Relaxed structures: Ag2CdGeSe3Te

In Ag2CdGeSe3Te, one Ge atom in 4 was replaced by Ga, Pb or Bi. All runs used one cell of 32 atoms, in which the atoms and the lattice relaxed.

Ag2CdGeSe3Te (Cm), relaxed in r2SCAN+SOC (our DFT code):
{"group": "Cm", "cell": {"a": 8.58, "b": 8.416, "c": 7.445, "beta": 124.28}, "sites": [["Ag", "4b", 0.4928, 0.269, 0.9994], ["Cd", "2a", 0.013, 0.5, 0.5197], ["Ge", "2a", 0.0217, 0, 0.5182], ["Se", "2a", 0.1339, 0, 0.2892], ["Se", "4b", 0.126, 0.2274, 0.7535], ["Te", "2a", 0.1555, 0.5, 0.2563]]}

Ag2CdGeSe3Te (Cm), relaxed in HSEsol (VASP):
{"group": "Cm", "cell": {"a": 8.487, "b": 8.32, "c": 7.372, "beta": 124.39}, "sites": [["Ag", "4b", 0.0026, 0.2334, 0.0006], ["Cd", "2a", 0.4919, 0, 0.4806], ["Ge", "2a", 0.4802, 0.5, 0.4819], ["Se", "2a", 0.371, 0.5, 0.7138], ["Se", "4b", 0.3717, 0.2725, 0.2464], ["Te", "2a", 0.3465, 0, 0.7407]]}

Ga substituting for Ge in Ag2CdGeSe3Te (Cm), 1 in 4, relaxed in r2SCAN (our DFT code):
32
Lattice="8.5957 0 0.0036 -4.2182 8.306 6.198 -4.2182 -8.306 6.198" pbc="T T T"
Se 6.459 -1.912 1.499
Se 6.459 1.912 1.499
Ga 6.365 0 2.972
Cd 2.162 0 3.051
Se 0.16 -4.118 4.388
Se 4.434 0 4.414
Se 0.16 4.118 4.388
Te 4.143 -4.15 4.607
Te -0.17 0 4.6
Te 4.143 4.15 4.607
Ag -4.184 -6.399 6.228
Ag 0.14 -6.018 6.194
Ag 0.133 -2.213 6.215
Ag -4.187 -1.888 6.198
Ag -4.187 1.888 6.198
Ag 0.133 2.213 6.215
Ag 0.14 6.018 6.194
Ag -4.184 6.399 6.228
Se -2.035 -6.057 7.718
Se -2.053 -2.263 7.726
Se -2.053 2.263 7.726
Se -2.035 6.057 7.718
Se 2.257 -1.901 7.755
Se 2.257 1.901 7.755
Cd 2.242 -4.201 9.148
Cd 2.242 4.201 9.148
Ge -2.124 -4.17 9.181
Cd -2.055 0 9.189
Ge 2.176 0 9.201
Ge -2.124 4.17 9.181
Se 0.244 0 10.613
Te -4.381 0 10.833

Ga substituting for Ge in Ag2CdGeSe3Te (Cm), 1 in 4, relaxed in PBEsol (our DFT code):
32
Lattice="8.5374 0 -0.009 -4.1987 8.2653 6.0942 -4.1987 -8.2653 6.0942" pbc="T T T"
Se 6.421 -1.914 1.434
Se 6.421 1.914 1.434
Ga 6.313 0 2.91
Cd 2.138 0 2.978
Se 0.127 -4.094 4.352
Se 4.382 0 4.357
Se 0.127 4.094 4.352
Te 4.125 -4.121 4.545
Te -0.162 0 4.537
Te 4.125 4.121 4.545
Ag -4.157 -6.351 6.118
Ag 0.128 -6.001 6.084
Ag 0.127 -2.194 6.113
Ag -4.163 -1.884 6.105
Ag -4.163 1.884 6.105
Ag 0.127 2.194 6.113
Ag 0.128 6.001 6.084
Ag -4.157 6.351 6.118
Se -2.027 -6.047 7.548
Se -2.027 6.047 7.548
Se -2.042 -2.231 7.556
Se 2.236 -1.914 7.583
Se 2.236 1.914 7.583
Se -2.042 2.231 7.556
Cd 2.208 -4.18 8.988
Ge -2.133 -4.148 9.022
Cd -2.059 0 9.025
Ge 2.139 0 9.036
Ge -2.133 4.148 9.022
Cd 2.208 4.18 8.988
Se 0.202 0 10.463
Te -4.35 0 10.671

Ga substituting for Ge in Ag2CdGeSe3Te (Cm), 1 in 4, relaxed in HSE06 (our DFT code):
32
Lattice="8.6015 0 -0.0104 -4.2312 8.317 6.2495 -4.2312 -8.317 6.2495" pbc="T T T"
Se 6.451 -1.918 1.508
Se 6.451 1.918 1.508
Ga 6.377 0 2.981
Cd 2.198 0 3.073
Se 0.187 -4.127 4.43
Se 4.457 0 4.448
Se 0.187 4.127 4.43
Te 4.161 -4.144 4.59
Te -0.15 0 4.603
Te 4.161 4.144 4.59
Ag 0.096 -6.057 6.244
Ag 4.357 -1.908 6.237
Ag 4.357 1.908 6.237
Ag 0.096 6.057 6.244
Ag -4.235 -6.364 6.263
Ag 0.086 -2.187 6.258
Ag 0.086 2.187 6.258
Ag -4.235 6.364 6.263
Se -2.07 -6.06 7.795
Se -2.084 -2.269 7.804
Se 2.227 -1.898 7.827
Se 2.227 1.898 7.827
Se -2.084 2.269 7.804
Se -2.07 6.06 7.795
Cd 2.278 -4.208 9.21
Cd 2.278 4.208 9.21
Ge -2.131 -4.175 9.251
Cd -2.031 0 9.262
Ge 2.172 0 9.268
Ge -2.131 4.175 9.251
Se 0.259 0 10.697
Te -4.382 0 10.882

Pb substituting for Ge in Ag2CdGeSe3Te (Cm), 1 in 4, relaxed in r2SCAN (our DFT code):
32
Lattice="8.6397 0 0.0054 -4.2387 8.4708 6.2011 -4.2387 -8.4708 6.2011" pbc="T T T"
Cd 2.169 0 3.024
Pb 6.403 0 2.973
Se 0.15 -4.173 4.374
Se 0.15 4.173 4.374
Te 4.177 -4.164 4.572
Se 4.296 0 4.61
Te 4.177 4.164 4.572
Te -0.029 0 4.776
Ag -4.126 -6.427 6.121
Ag 0.067 -6.138 6.128
Ag 0.067 6.138 6.128
Ag -4.126 6.427 6.121
Ag 0.128 -2.322 6.269
Ag -4.201 -1.993 6.303
Ag -4.201 1.993 6.303
Ag 0.128 2.322 6.269
Se 2.273 -6.35 7.526
Se 2.273 6.35 7.526
Se -2.054 -6.19 7.734
Se -2.054 6.19 7.734
Se -2.054 -2.326 7.774
Se 2.248 -1.91 7.786
Se 2.248 1.91 7.786
Se -2.054 2.326 7.774
Cd 2.268 -4.229 9.133
Cd 2.268 4.229 9.133
Ge -2.139 -4.273 9.191
Cd -2.043 0 9.215
Ge 2.177 0 9.234
Ge -2.139 4.273 9.191
Se 0.25 0 10.649
Te -4.399 0 10.825

Pb substituting for Ge in Ag2CdGeSe3Te (Cm), 1 in 4, relaxed in PBEsol (our DFT code):
32
Lattice="8.5974 0 0.0059 -4.2175 8.4375 6.0655 -4.2175 -8.4375 6.0655" pbc="T T T"
Cd 2.165 0 2.937
Pb 6.367 0 2.906
Se 0.126 -4.149 4.322
Se 0.126 4.149 4.322
Te 4.165 -4.149 4.504
Se 4.259 0 4.542
Te 4.165 4.149 4.504
Te -0.01 0 4.681
Ag -4.097 -6.401 5.988
Ag 0.083 -6.124 5.99
Ag 0.083 6.124 5.99
Ag -4.097 6.401 5.988
Ag 0.123 -2.288 6.141
Ag 0.123 2.288 6.141
Ag -4.184 -1.991 6.166
Ag -4.184 1.991 6.166
Se 2.273 -6.312 7.329
Se 2.273 6.312 7.329
Se -2.03 -6.18 7.523
Se -2.03 6.18 7.523
Se -2.047 -2.295 7.572
Se 2.239 -1.925 7.588
Se 2.239 1.925 7.588
Se -2.047 2.295 7.572
Cd 2.254 -4.218 8.941
Cd 2.254 4.218 8.941
Ge -2.135 -4.255 8.992
Cd -2.038 0 9.011
Ge 2.16 0 9.037
Ge -2.135 4.255 8.992
Se 0.223 0 10.456
Te -4.366 0 10.618

Pb substituting for Ge in Ag2CdGeSe3Te (Cm), 1 in 4, relaxed in HSEsol (VASP):
32
Lattice="8.5263 0 -0.0042 -4.1899 8.3817 6.1299 -4.1899 -8.3817 6.1299" pbc="T T T"
Pb 6.349 0 2.943
Cd 2.183 0 2.965
Se 0.166 -4.14 4.345
Se 0.166 4.14 4.345
Te 4.134 -4.138 4.499
Se 4.287 0 4.538
Te 4.134 4.138 4.499
Te -0.004 0 4.691
Ag -4.106 -6.364 6.059
Ag 0.036 -6.104 6.06
Ag 0.036 6.104 6.06
Ag -4.106 6.364 6.059
Ag 0.081 -2.282 6.194
Ag -4.191 -2.001 6.211
Ag -4.191 2.001 6.211
Ag 0.081 2.282 6.194
Se 2.222 -6.309 7.457
Se 2.222 6.309 7.457
Se -2.048 -6.118 7.641
Se -2.048 6.118 7.641
Se -2.06 -2.299 7.676
Se 2.195 -1.892 7.68
Se 2.195 1.892 7.68
Se -2.06 2.299 7.676
Cd 2.262 -4.181 9.034
Cd 2.262 4.181 9.034
Ge -2.112 -4.22 9.083
Cd -2.004 0 9.098
Ge 2.144 0 9.108
Ge -2.112 4.22 9.083
Se 0.253 0 10.52
Te -4.342 0 10.675

Pb substituting for Ge in Ag2CdGeSe3Te (Cm), 1 in 4, relaxed in HSE06 (VASP):
32
Lattice="8.6179 0 -0.0035 -4.2344 8.4886 6.237 -4.2344 -8.4886 6.237" pbc="T T T"
Cd 2.211 0 3.027
Pb 6.419 0 2.996
Se 0.183 -4.2 4.409
Se 0.183 4.2 4.409
Te 4.171 -4.196 4.559
Se 4.345 0 4.602
Te 4.171 4.196 4.559
Te -0.011 0 4.756
Ag -4.156 -6.436 6.162
Ag 0.036 -6.195 6.168
Ag 0.036 6.195 6.168
Ag -4.156 6.436 6.162
Ag 0.077 -2.303 6.296
Ag -4.239 -2.038 6.308
Ag -4.239 2.038 6.308
Ag 0.077 2.303 6.296
Se 2.246 -6.396 7.614
Se 2.246 6.396 7.614
Se -2.072 -6.185 7.796
Se -2.084 -2.339 7.826
Se 2.22 -1.905 7.829
Se 2.22 1.905 7.829
Se -2.084 2.339 7.826
Se -2.072 6.185 7.796
Ge -2.135 -4.272 9.238
Cd 2.293 -4.229 9.198
Cd 2.293 4.229 9.198
Ge -2.135 4.272 9.238
Cd -2.021 0 9.262
Ge 2.168 0 9.262
Se 0.27 0 10.687
Te -4.397 0 10.842

Bi substituting for Ge in Ag2CdGeSe3Te (Cm), 1 in 4, relaxed in r2SCAN (our DFT code):
32
Lattice="8.6179 0 -0.0266 -4.2504 8.492 6.2382 -4.2504 -8.492 6.2382" pbc="T T T"
Bi 6.203 0 2.855
Cd 2.068 0 3.094
Se 0.156 -4.175 4.388
Se 0.156 4.175 4.388
Te 4.201 -4.137 4.568
Te 4.201 4.137 4.568
Te -0.191 0 4.747
Se 4.164 0 4.714
Ag -4.056 -6.409 6.119
Ag 0.059 -6.151 6.145
Ag 0.059 6.151 6.145
Ag -4.056 6.409 6.119
Ag 0.076 -2.302 6.26
Ag 0.076 2.302 6.26
Ag -4.235 -2.009 6.398
Ag -4.235 2.009 6.398
Se 2.31 -6.272 7.467
Se 2.31 6.272 7.467
Se -2.037 -6.221 7.799
Se -2.067 -2.336 7.833
Se 2.179 -1.904 7.817
Se 2.179 1.904 7.817
Se -2.067 2.336 7.833
Se -2.037 6.221 7.799
Cd 2.258 -4.227 9.135
Cd 2.258 4.227 9.135
Ge -2.144 -4.292 9.242
Ge -2.144 4.292 9.242
Cd -2.073 0 9.271
Ge 2.129 0 9.265
Se 0.218 0 10.706
Te -4.424 0 10.888

Bi substituting for Ge in Ag2CdGeSe3Te (Cm), 1 in 4, relaxed in PBEsol (our DFT code):
32
Lattice="8.5684 0 -0.0327 -4.2308 8.4712 6.0995 -4.2308 -8.4712 6.0995" pbc="T T T"
Bi 6.164 0 2.751
Cd 2.082 0 3.008
Se 0.128 -4.164 4.337
Se 0.128 4.164 4.337
Te 4.179 -4.131 4.498
Te 4.179 4.131 4.498
Te -0.173 0 4.632
Se 4.153 0 4.632
Ag -4.028 -6.4 5.983
Ag 0.07 -6.152 6.009
Ag 0.07 6.152 6.009
Ag -4.028 6.4 5.983
Ag 0.06 -2.267 6.117
Ag 0.06 2.267 6.117
Ag -4.229 -2.012 6.257
Ag -4.229 2.012 6.257
Se 2.307 -6.223 7.264
Se 2.307 6.223 7.264
Se -2.016 -6.22 7.585
Se -2.068 -2.304 7.622
Se 2.154 -1.924 7.609
Se 2.154 1.924 7.609
Se -2.068 2.304 7.622
Se -2.016 6.22 7.585
Cd 2.231 -4.216 8.941
Cd 2.231 4.216 8.941
Ge -2.148 -4.276 9.033
Ge -2.148 4.276 9.033
Cd -2.079 0 9.06
Ge 2.099 0 9.052
Se 0.182 0 10.505
Te -4.396 0 10.677

Bi substituting for Ge in Ag2CdGeSe3Te (Cm), 1 in 4, relaxed in r2SCAN+SOC (our DFT code):
32
Lattice="8.6201 0 -0.0284 -4.2528 8.4893 6.2421 -4.2528 -8.4893 6.2421" pbc="T T T"
Bi 6.22 0 2.861
Cd 2.087 0 3.088
Se 0.154 -4.17 4.389
Se 0.154 4.17 4.389
Te 4.205 -4.132 4.567
Te 4.205 4.132 4.567
Se 4.167 0 4.721
Te -0.166 0 4.755
Ag -4.064 -6.406 6.12
Ag 0.053 -6.143 6.149
Ag 0.053 6.143 6.149
Ag -4.064 6.406 6.12
Ag 0.069 -2.305 6.27
Ag 0.069 2.305 6.27
Ag -4.245 -2.007 6.406
Ag -4.245 2.007 6.406
Se 2.307 -6.261 7.459
Se 2.307 6.261 7.459
Se -2.043 -6.22 7.798
Se -2.075 -2.334 7.838
Se 2.173 -1.906 7.823
Se 2.173 1.906 7.823
Se -2.075 2.334 7.838
Se -2.043 6.22 7.798
Cd 2.26 -4.23 9.136
Cd 2.26 4.23 9.136
Ge -2.146 -4.292 9.246
Ge -2.146 4.292 9.246
Cd -2.076 0 9.278
Ge 2.127 0 9.271
Se 0.215 0 10.712
Te -4.425 0 10.897

Bi substituting for Ge in Ag2CdGeSe3Te (Cm), 1 in 4, relaxed in HSE06 (VASP):
32
Lattice="8.6345 0 -0.0125 -4.2483 8.5047 6.258 -4.2483 -8.5047 6.258" pbc="T T T"
Cd 2.191 0 2.983
Bi 6.378 0 3
Se 0.185 -4.189 4.418
Se 0.185 4.189 4.418
Te 4.187 -4.168 4.562
Te 4.187 4.168 4.562
Se 4.242 0 4.661
Te 0.035 0 4.777
Ag -4.15 -6.42 6.145
Ag -4.15 6.42 6.145
Ag 0.061 -6.188 6.176
Ag 0.061 6.188 6.176
Ag 0.051 -2.294 6.316
Ag 0.051 2.294 6.316
Ag -4.271 -2.031 6.368
Ag -4.271 2.031 6.368
Se 2.277 -6.349 7.595
Se 2.277 6.349 7.595
Se -2.07 -6.192 7.797
Se -2.07 6.192 7.797
Se -2.1 -2.341 7.864
Se 2.195 -1.904 7.867
Se 2.195 1.904 7.867
Se -2.1 2.341 7.864
Cd 2.299 -4.219 9.215
Cd 2.299 4.219 9.215
Ge -2.143 -4.29 9.265
Cd -2.038 0 9.307
Ge 2.161 0 9.304
Ge -2.143 4.29 9.265
Se 0.258 0 10.734
Te -4.412 0 10.895
